Relaxed structures: Mg2In9Ga

In Mg2In9Ga, one Mg atom in 4 was replaced by Zn, Cd or Sn. All runs used one cell of 24 atoms, in which the atoms and the lattice relaxed.

Mg2In9Ga (P4/mmm), relaxed in r2SCAN:
{"group": "P4/mmm", "cell": {"a": 4.582, "c": 13.872}, "sites": [["Ga", "1a", 0, 0, 0], ["In", "1c", 0.5, 0.5, 0], ["In", "2e", 0, 0.5, 0.5], ["In", "2h", 0.5, 0.5, 0.335], ["In", "4i", 0, 0.5, 0.1679], ["Mg", "2g", 0, 0, 0.3349]]}

Mg2In9Ga (P4/mmm), relaxed in PBEsol:
{"group": "P4/mmm", "cell": {"a": 4.56, "c": 13.746}, "sites": [["Ga", "1a", 0, 0, 0], ["In", "1c", 0.5, 0.5, 0], ["In", "2e", 0, 0.5, 0.5], ["In", "2h", 0.5, 0.5, 0.3343], ["In", "4i", 0, 0.5, 0.1671], ["Mg", "2g", 0, 0, 0.3343]]}

Mg2In9Ga (P4/mmm), relaxed in r2SCAN+rVV10:
{"group": "P4/mmm", "cell": {"a": 4.552, "c": 13.788}, "sites": [["Ga", "1a", 0, 0, 0], ["In", "1c", 0.5, 0.5, 0], ["In", "2e", 0, 0.5, 0.5], ["In", "2h", 0.5, 0.5, 0.3348], ["In", "4i", 0, 0.5, 0.1676], ["Mg", "2g", 0, 0, 0.3347]]}

Mg2In9Ga (P4/mmm), relaxed in HSE06:
{"group": "P4/mmm", "cell": {"a": 4.612, "c": 13.931}, "sites": [["Ga", "1a", 0, 0, 0], ["In", "1c", 0.5, 0.5, 0], ["In", "2e", 0, 0.5, 0.5], ["In", "2h", 0.5, 0.5, 0.3348], ["In", "4i", 0, 0.5, 0.168], ["Mg", "2g", 0, 0, 0.3348]]}

Zn substituting for Mg in Mg2In9Ga (P4/mmm), 1 in 4, relaxed in r2SCAN:
{"group": "I4mm", "cell": {"a": 6.466, "c": 27.683}, "sites": [["Ga", "2a", 0, 0, 0.0019], ["Ga", "2a", 0, 0, 0.499], ["In", "4b", 0, 0.5, 0.1674], ["In", "4b", 0, 0.5, 0.3324], ["In", "4b", 0, 0.5, 0.4995], ["In", "8c", 0.2462, 0.2462, 0.7511], ["In", "8c", 0.247, 0.247, 0.915], ["In", "8c", 0.2498, 0.2498, 0.5837], ["Mg", "2a", 0, 0, 0.168], ["Mg", "2a", 0, 0, 0.3322], ["Mg", "2a", 0, 0, 0.6671], ["Zn", "2a", 0, 0, 0.834]]}

Zn substituting for Mg in Mg2In9Ga (P4/mmm), 1 in 4, relaxed in PBEsol:
{"group": "I4mm", "cell": {"a": 6.429, "c": 27.453}, "sites": [["Ga", "2a", 0, 0, 0.0013], ["Ga", "2a", 0, 0, 0.4989], ["In", "4b", 0, 0.5, 0.1672], ["In", "4b", 0, 0.5, 0.3329], ["In", "4b", 0, 0.5, 0.4995], ["In", "8c", 0.2463, 0.2463, 0.7513], ["In", "8c", 0.247, 0.247, 0.9153], ["In", "8c", 0.2499, 0.2499, 0.5833], ["Mg", "2a", 0, 0, 0.1679], ["Mg", "2a", 0, 0, 0.3326], ["Mg", "2a", 0, 0, 0.6669], ["Zn", "2a", 0, 0, 0.8336]]}

Zn substituting for Mg in Mg2In9Ga (P4/mmm), 1 in 4, relaxed in r2SCAN+rVV10:
{"group": "I4mm", "cell": {"a": 6.422, "c": 27.513}, "sites": [["Ga", "2a", 0, 0, 0.0016], ["Ga", "2a", 0, 0, 0.4989], ["In", "4b", 0, 0.5, 0.1674], ["In", "4b", 0, 0.5, 0.3325], ["In", "4b", 0, 0.5, 0.4995], ["In", "8c", 0.2463, 0.2463, 0.7512], ["In", "8c", 0.247, 0.247, 0.9151], ["In", "8c", 0.2498, 0.2498, 0.5835], ["Mg", "2a", 0, 0, 0.168], ["Mg", "2a", 0, 0, 0.3323], ["Mg", "2a", 0, 0, 0.667], ["Zn", "2a", 0, 0, 0.834]]}

Zn substituting for Mg in Mg2In9Ga (P4/mmm), 1 in 4, relaxed in HSE06:
{"group": "I4mm", "cell": {"a": 6.51, "c": 27.827}, "sites": [["Ga", "2a", 0, 0, 0.0017], ["Ga", "2a", 0, 0, 0.4993], ["In", "4b", 0, 0.5, 0.1673], ["In", "4b", 0, 0.5, 0.3325], ["In", "4b", 0, 0.5, 0.4997], ["In", "8c", 0.2469, 0.2469, 0.7509], ["In", "8c", 0.2473, 0.2473, 0.9152], ["In", "8c", 0.2498, 0.2498, 0.5839], ["Mg", "2a", 0, 0, 0.1677], ["Mg", "2a", 0, 0, 0.3323], ["Mg", "2a", 0, 0, 0.6672], ["Zn", "2a", 0, 0, 0.8332]]}

Cd substituting for Mg in Mg2In9Ga (P4/mmm), 1 in 4, relaxed in r2SCAN:
{"group": "I4mm", "cell": {"a": 6.494, "c": 27.797}, "sites": [["Cd", "2a", 0, 0, 0.8336], ["Ga", "2a", 0, 0, 0.0013], ["Ga", "2a", 0, 0, 0.5011], ["In", "4b", 0, 0.5, 0.0003], ["In", "4b", 0, 0.5, 0.1667], ["In", "4b", 0, 0.5, 0.3324], ["In", "8c", 0.2494, 0.2494, 0.4168], ["In", "8c", 0.2498, 0.2498, 0.7494], ["In", "8c", 0.2498, 0.2498, 0.5837], ["Mg", "2a", 0, 0, 0.1664], ["Mg", "2a", 0, 0, 0.3322], ["Mg", "2a", 0, 0, 0.6673]]}

Cd substituting for Mg in Mg2In9Ga (P4/mmm), 1 in 4, relaxed in PBEsol:
{"group": "I4mm", "cell": {"a": 6.457, "c": 27.544}, "sites": [["Cd", "2a", 0, 0, 0.8336], ["Ga", "2a", 0, 0, 0.0009], ["Ga", "2a", 0, 0, 0.5008], ["In", "4b", 0, 0.5, 0.0002], ["In", "4b", 0, 0.5, 0.1666], ["In", "4b", 0, 0.5, 0.3328], ["In", "8c", 0.2497, 0.2497, 0.7497], ["In", "8c", 0.2497, 0.2497, 0.4169], ["In", "8c", 0.2499, 0.2499, 0.5833], ["Mg", "2a", 0, 0, 0.1662], ["Mg", "2a", 0, 0, 0.3327], ["Mg", "2a", 0, 0, 0.667]]}

Cd substituting for Mg in Mg2In9Ga (P4/mmm), 1 in 4, relaxed in r2SCAN+rVV10:
{"group": "I4mm", "cell": {"a": 6.45, "c": 27.623}, "sites": [["Cd", "2a", 0, 0, 0.8337], ["Ga", "2a", 0, 0, 0.0011], ["Ga", "2a", 0, 0, 0.501], ["In", "4b", 0, 0.5, 0.0002], ["In", "4b", 0, 0.5, 0.1667], ["In", "4b", 0, 0.5, 0.3325], ["In", "8c", 0.2495, 0.2495, 0.4169], ["In", "8c", 0.2497, 0.2497, 0.7495], ["In", "8c", 0.2499, 0.2499, 0.5835], ["Mg", "2a", 0, 0, 0.1664], ["Mg", "2a", 0, 0, 0.3324], ["Mg", "2a", 0, 0, 0.6671]]}

Cd substituting for Mg in Mg2In9Ga (P4/mmm), 1 in 4, relaxed in HSE06:
{"group": "I4mm", "cell": {"a": 6.538, "c": 27.93}, "sites": [["Cd", "2a", 0, 0, 0.8333], ["Ga", "2a", 0, 0, 0.001], ["Ga", "2a", 0, 0, 0.501], ["In", "4b", 0, 0.5, 0.0004], ["In", "4b", 0, 0.5, 0.1666], ["In", "4b", 0, 0.5, 0.3326], ["In", "8c", 0.2493, 0.2493, 0.4167], ["In", "8c", 0.2498, 0.2498, 0.5838], ["In", "8c", 0.2499, 0.2499, 0.2494], ["Mg", "2a", 0, 0, 0.1662], ["Mg", "2a", 0, 0, 0.3323], ["Mg", "2a", 0, 0, 0.6673]]}

Sn substituting for Mg in Mg2In9Ga (P4/mmm), 1 in 4, relaxed in r2SCAN:
{"group": "I4mm", "cell": {"a": 6.558, "c": 27.629}, "sites": [["Ga", "2a", 0, 0, 0.5056], ["Ga", "2a", 0, 0, 0.9973], ["In", "4b", 0, 0.5, 0.0011], ["In", "4b", 0, 0.5, 0.1658], ["In", "4b", 0, 0.5, 0.3325], ["In", "8c", 0.2447, 0.2447, 0.419], ["In", "8c", 0.2484, 0.2484, 0.0831], ["In", "8c", 0.2487, 0.2487, 0.2477], ["Mg", "2a", 0, 0, 0.1647], ["Mg", "2a", 0, 0, 0.3318], ["Mg", "2a", 0, 0, 0.6661], ["Sn", "2a", 0, 0, 0.8367]]}

Sn substituting for Mg in Mg2In9Ga (P4/mmm), 1 in 4, relaxed in PBEsol:
{"group": "I4mm", "cell": {"a": 6.513, "c": 27.413}, "sites": [["Ga", "2a", 0, 0, 0.5037], ["Ga", "2a", 0, 0, 0.9986], ["In", "4b", 0, 0.5, 0.0011], ["In", "4b", 0, 0.5, 0.1656], ["In", "4b", 0, 0.5, 0.3332], ["In", "8c", 0.2463, 0.2463, 0.4191], ["In", "8c", 0.2478, 0.2478, 0.248], ["In", "8c", 0.2492, 0.2492, 0.0828], ["Mg", "2a", 0, 0, 0.1643], ["Mg", "2a", 0, 0, 0.3328], ["Mg", "2a", 0, 0, 0.6662], ["Sn", "2a", 0, 0, 0.8349]]}

Sn substituting for Mg in Mg2In9Ga (P4/mmm), 1 in 4, relaxed in r2SCAN+rVV10:
{"group": "I4mm", "cell": {"a": 6.511, "c": 27.485}, "sites": [["Ga", "2a", 0, 0, 0.5048], ["Ga", "2a", 0, 0, 0.9978], ["In", "4b", 0, 0.5, 0.0011], ["In", "4b", 0, 0.5, 0.1658], ["In", "4b", 0, 0.5, 0.3325], ["In", "8c", 0.245, 0.245, 0.419], ["In", "8c", 0.2486, 0.2486, 0.2478], ["In", "8c", 0.2486, 0.2486, 0.083], ["Mg", "2a", 0, 0, 0.1647], ["Mg", "2a", 0, 0, 0.332], ["Mg", "2a", 0, 0, 0.6661], ["Sn", "2a", 0, 0, 0.8364]]}

Sn substituting for Mg in Mg2In9Ga (P4/mmm), 1 in 4, relaxed in HSE06:
{"group": "I4mm", "cell": {"a": 6.594, "c": 27.776}, "sites": [["Ga", "2a", 0, 0, 0.5042], ["Ga", "2a", 0, 0, 0.9985], ["In", "4b", 0, 0.5, 0.0012], ["In", "4b", 0, 0.5, 0.1657], ["In", "4b", 0, 0.5, 0.3329], ["In", "8c", 0.246, 0.246, 0.4187], ["In", "8c", 0.2481, 0.2481, 0.2479], ["In", "8c", 0.2491, 0.2491, 0.0832], ["Mg", "2a", 0, 0, 0.1644], ["Mg", "2a", 0, 0, 0.3323], ["Mg", "2a", 0, 0, 0.6663], ["Sn", "2a", 0, 0, 0.8353]]}
